Relaxed structures: Rb2K2AuBr2Cl

Biaxial strain was applied to Rb2K2AuBr2Cl in the (001) plane. Positive strain is tensile. Indices refer to the conventional cell of the ordered crystal (P2/m). The atoms and the rest of the lattice relaxed, so that the only stress is the imposed one.

Rb2K2AuBr2Cl (P2/m), relaxed in HSE06 (VASP):
{"group": "P2/m", "cell": {"a": 8.335, "b": 4.782, "c": 8.363, "beta": 109.58}, "sites": [["Au", "1a", 0, 0, 0], ["Br", "1e", 0.5, 0.5, 0], ["Br", "1g", 0.5, 0, 0.5], ["Cl", "1f", 0, 0.5, 0.5], ["K", "2n", 0.253, 0.5, 0.2592], ["Rb", "2m", 0.2428, 0, 0.7406]]}

Rb2K2AuBr2Cl (P2/m), relaxed in BEEF-vdW (VASP):
{"group": "P2/m", "cell": {"a": 8.465, "b": 4.863, "c": 8.483, "beta": 109.61}, "sites": [["Au", "1a", 0, 0, 0], ["Br", "1e", 0.5, 0.5, 0], ["Br", "1g", 0.5, 0, 0.5], ["Cl", "1f", 0, 0.5, 0.5], ["K", "2n", 0.2522, 0.5, 0.2588], ["Rb", "2m", 0.2428, 0, 0.7403]]}

Rb2K2AuBr2Cl (P2/m), relaxed in LDA (SIESTA):
{"group": "P2/m", "cell": {"a": 7.88, "b": 4.502, "c": 7.89, "beta": 109.11}, "sites": [["Au", "1a", 0, 0, 0], ["Br", "1e", 0.5, 0.5, 0], ["Br", "1g", 0.5, 0, 0.5], ["Cl", "1f", 0, 0.5, 0.5], ["K", "2n", 0.2486, 0.5, 0.2561], ["Rb", "2m", 0.2402, 0, 0.7427]]}

Rb2K2AuBr2Cl (P2/m), +1.2% biaxial strain in the (001) plane, relaxed in HSE06 (VASP):
{"group": "P2/m", "cell": {"a": 8.284, "b": 4.839, "c": 8.434, "beta": 110.04}, "sites": [["Au", "1a", 0, 0, 0], ["Br", "1f", 0, 0.5, 0.5], ["Br", "1g", 0.5, 0, 0.5], ["Cl", "1e", 0.5, 0.5, 0], ["K", "2n", 0.2593, 0.5, 0.2531], ["Rb", "2m", 0.2596, 0, 0.7571]]}

Rb2K2AuBr2Cl (P2/m), +1.2% biaxial strain in the (001) plane, relaxed in PBEsol (Quantum ESPRESSO):
{"group": "P2/m", "cell": {"a": 8.072, "b": 4.727, "c": 8.221, "beta": 109.89}, "sites": [["Au", "1a", 0, 0, 0], ["Br", "1f", 0, 0.5, 0.5], ["Br", "1g", 0.5, 0, 0.5], ["Cl", "1e", 0.5, 0.5, 0], ["K", "2n", 0.258, 0.5, 0.2509], ["Rb", "2m", 0.2585, 0, 0.7585]]}

Rb2K2AuBr2Cl (P2/m), +1.2% biaxial strain in the (001) plane, relaxed in r2SCAN (VASP):
{"group": "P2/m", "cell": {"a": 8.165, "b": 4.786, "c": 8.326, "beta": 109.94}, "sites": [["Au", "1a", 0, 0, 0], ["Br", "1f", 0, 0.5, 0.5], ["Br", "1g", 0.5, 0, 0.5], ["Cl", "1e", 0.5, 0.5, 0], ["K", "2n", 0.2576, 0.5, 0.2506], ["Rb", "2m", 0.2587, 0, 0.7586]]}

Rb2K2AuBr2Cl (P2/m), +1.2% biaxial strain in the (001) plane, relaxed in BEEF-vdW (VASP):
{"group": "P2/m", "cell": {"a": 8.403, "b": 4.922, "c": 8.566, "beta": 110.07}, "sites": [["Au", "1a", 0, 0, 0], ["Br", "1f", 0, 0.5, 0.5], ["Br", "1g", 0.5, 0, 0.5], ["Cl", "1e", 0.5, 0.5, 0], ["K", "2n", 0.2588, 0.5, 0.2524], ["Rb", "2m", 0.2598, 0, 0.7571]]}

Rb2K2AuBr2Cl (P2/m), +1.2% biaxial strain in the (001) plane, relaxed in LDA (SIESTA):
{"group": "P2/m", "cell": {"a": 7.795, "b": 4.556, "c": 7.975, "beta": 109.66}, "sites": [["Au", "1a", 0, 0, 0], ["Br", "1f", 0, 0.5, 0.5], ["Br", "1g", 0.5, 0, 0.5], ["Cl", "1e", 0.5, 0.5, 0], ["K", "2n", 0.2562, 0.5, 0.2488], ["Rb", "2m", 0.2574, 0, 0.7597]]}

Rb2K2AuBr2Cl (P2/m), +2.4% biaxial strain in the (001) plane, relaxed in HSE06 (VASP):
{"group": "P2/m", "cell": {"a": 8.209, "b": 4.897, "c": 8.534, "beta": 110.54}, "sites": [["Au", "1a", 0, 0, 0], ["Br", "1f", 0, 0.5, 0.5], ["Br", "1g", 0.5, 0, 0.5], ["Cl", "1e", 0.5, 0.5, 0], ["K", "2n", 0.2593, 0.5, 0.2534], ["Rb", "2m", 0.2597, 0, 0.757]]}

Rb2K2AuBr2Cl (P2/m), +2.4% biaxial strain in the (001) plane, relaxed in PBEsol (Quantum ESPRESSO):
{"group": "P2/m", "cell": {"a": 7.979, "b": 4.783, "c": 8.319, "beta": 110.4}, "sites": [["Au", "1a", 0, 0, 0], ["Br", "1f", 0, 0.5, 0.5], ["Br", "1g", 0.5, 0, 0.5], ["Cl", "1e", 0.5, 0.5, 0], ["K", "2n", 0.2581, 0.5, 0.251], ["Rb", "2m", 0.2586, 0, 0.7584]]}

Rb2K2AuBr2Cl (P2/m), +2.4% biaxial strain in the (001) plane, relaxed in r2SCAN (VASP):
{"group": "P2/m", "cell": {"a": 8.072, "b": 4.843, "c": 8.425, "beta": 110.46}, "sites": [["Au", "1a", 0, 0, 0], ["Br", "1f", 0, 0.5, 0.5], ["Br", "1g", 0.5, 0, 0.5], ["Cl", "1e", 0.5, 0.5, 0], ["K", "2n", 0.2578, 0.5, 0.2507], ["Rb", "2m", 0.2588, 0, 0.7584]]}

Rb2K2AuBr2Cl (P2/m), +2.4% biaxial strain in the (001) plane, relaxed in BEEF-vdW (VASP):
{"group": "P2/m", "cell": {"a": 8.322, "b": 4.98, "c": 8.668, "beta": 110.54}, "sites": [["Au", "1a", 0, 0, 0], ["Br", "1f", 0, 0.5, 0.5], ["Br", "1g", 0.5, 0, 0.5], ["Cl", "1e", 0.5, 0.5, 0], ["K", "2n", 0.2588, 0.5, 0.2527], ["Rb", "2m", 0.26, 0, 0.757]]}

Rb2K2AuBr2Cl (P2/m), +2.4% biaxial strain in the (001) plane, relaxed in LDA (SIESTA):
{"group": "P2/m", "cell": {"a": 7.691, "b": 4.61, "c": 8.069, "beta": 110.23}, "sites": [["Au", "1a", 0, 0, 0], ["Br", "1f", 0, 0.5, 0.5], ["Br", "1g", 0.5, 0, 0.5], ["Cl", "1e", 0.5, 0.5, 0], ["K", "2n", 0.2564, 0.5, 0.2486], ["Rb", "2m", 0.2576, 0, 0.7593]]}

Rb2K2AuBr2Cl (P2/m), +3.6% biaxial strain in the (001) plane, relaxed in HSE06 (VASP):
{"group": "P2/m", "cell": {"a": 8.125, "b": 4.954, "c": 8.634, "beta": 111.03}, "sites": [["Au", "1a", 0, 0, 0], ["Br", "1f", 0, 0.5, 0.5], ["Br", "1g", 0.5, 0, 0.5], ["Cl", "1e", 0.5, 0.5, 0], ["K", "2n", 0.2594, 0.5, 0.2536], ["Rb", "2m", 0.2599, 0, 0.7569]]}

Rb2K2AuBr2Cl (P2/m), +3.6% biaxial strain in the (001) plane, relaxed in PBEsol (Quantum ESPRESSO):
{"group": "P2/m", "cell": {"a": 7.883, "b": 4.839, "c": 8.416, "beta": 110.94}, "sites": [["Au", "1a", 0, 0, 0], ["Br", "1f", 0, 0.5, 0.5], ["Br", "1g", 0.5, 0, 0.5], ["Cl", "1e", 0.5, 0.5, 0], ["K", "2n", 0.2583, 0.5, 0.2512], ["Rb", "2m", 0.2587, 0, 0.7583]]}

Rb2K2AuBr2Cl (P2/m), +3.6% biaxial strain in the (001) plane, relaxed in r2SCAN (VASP):
{"group": "P2/m", "cell": {"a": 7.974, "b": 4.9, "c": 8.524, "beta": 110.99}, "sites": [["Au", "1a", 0, 0, 0], ["Br", "1f", 0, 0.5, 0.5], ["Br", "1g", 0.5, 0, 0.5], ["Cl", "1e", 0.5, 0.5, 0], ["K", "2n", 0.258, 0.5, 0.2509], ["Rb", "2m", 0.259, 0, 0.7583]]}

Rb2K2AuBr2Cl (P2/m), +3.6% biaxial strain in the (001) plane, relaxed in BEEF-vdW (VASP):
{"group": "P2/m", "cell": {"a": 8.24, "b": 5.038, "c": 8.769, "beta": 111.03}, "sites": [["Au", "1a", 0, 0, 0], ["Br", "1f", 0, 0.5, 0.5], ["Br", "1g", 0.5, 0, 0.5], ["Cl", "1e", 0.5, 0.5, 0], ["K", "2n", 0.2588, 0.5, 0.2529], ["Rb", "2m", 0.2602, 0, 0.7569]]}

Rb2K2AuBr2Cl (P2/m), +3.6% biaxial strain in the (001) plane, relaxed in LDA (SIESTA):
{"group": "P2/m", "cell": {"a": 7.574, "b": 4.664, "c": 8.164, "beta": 110.84}, "sites": [["Au", "1a", 0, 0, 0], ["Br", "1f", 0, 0.5, 0.5], ["Br", "1g", 0.5, 0, 0.5], ["Cl", "1e", 0.5, 0.5, 0], ["K", "2n", 0.2565, 0.5, 0.2489], ["Rb", "2m", 0.258, 0, 0.7594]]}

Rb2K2AuBr2Cl (P2/m), +3.6% biaxial strain in the (001) plane, other dimensions held, relaxed in HSE06 (VASP):
{"group": "P2/m", "cell": {"a": 8.397, "b": 4.954, "c": 8.634, "beta": 110.22}, "sites": [["Au", "1a", 0, 0, 0], ["Br", "1f", 0, 0.5, 0.5], ["Br", "1g", 0.5, 0, 0.5], ["Cl", "1e", 0.5, 0.5, 0], ["K", "2n", 0.259, 0.5, 0.2542], ["Rb", "2m", 0.2599, 0, 0.7567]]}

Rb2K2AuBr2Cl (P2/m), +3.6% biaxial strain in the (001) plane, other dimensions held, relaxed in PBEsol (Quantum ESPRESSO):
{"group": "P2/m", "cell": {"a": 8.195, "b": 4.839, "c": 8.416, "beta": 110.04}, "sites": [["Au", "1a", 0, 0, 0], ["Br", "1f", 0, 0.5, 0.5], ["Br", "1g", 0.5, 0, 0.5], ["Cl", "1e", 0.5, 0.5, 0], ["K", "2n", 0.2576, 0.5, 0.2515], ["Rb", "2m", 0.2586, 0, 0.758]]}

Rb2K2AuBr2Cl (P2/m), +3.6% biaxial strain in the (001) plane, other dimensions held, relaxed in r2SCAN (VASP):
{"group": "P2/m", "cell": {"a": 8.288, "b": 4.9, "c": 8.524, "beta": 110.1}, "sites": [["Au", "1a", 0, 0, 0], ["Br", "1f", 0, 0.5, 0.5], ["Br", "1g", 0.5, 0, 0.5], ["Cl", "1e", 0.5, 0.5, 0], ["K", "2n", 0.2576, 0.5, 0.2515], ["Rb", "2m", 0.2587, 0, 0.7581]]}

Rb2K2AuBr2Cl (P2/m), +3.6% biaxial strain in the (001) plane, other dimensions held, relaxed in BEEF-vdW (VASP):
{"group": "P2/m", "cell": {"a": 8.517, "b": 5.038, "c": 8.769, "beta": 110.25}, "sites": [["Au", "1a", 0, 0, 0], ["Br", "1f", 0, 0.5, 0.5], ["Br", "1g", 0.5, 0, 0.5], ["Cl", "1e", 0.5, 0.5, 0], ["K", "2n", 0.2584, 0.5, 0.2533], ["Rb", "2m", 0.2601, 0, 0.7567]]}

Rb2K2AuBr2Cl (P2/m), +3.6% biaxial strain in the (001) plane, other dimensions held, relaxed in LDA (SIESTA):
{"group": "P2/m", "cell": {"a": 7.921, "b": 4.664, "c": 8.164, "beta": 109.77}, "sites": [["Au", "1a", 0, 0, 0], ["Br", "1f", 0, 0.5, 0.5], ["Br", "1g", 0.5, 0, 0.5], ["Cl", "1e", 0.5, 0.5, 0], ["K", "2n", 0.2562, 0.5, 0.2493], ["Rb", "2m", 0.2573, 0, 0.7591]]}
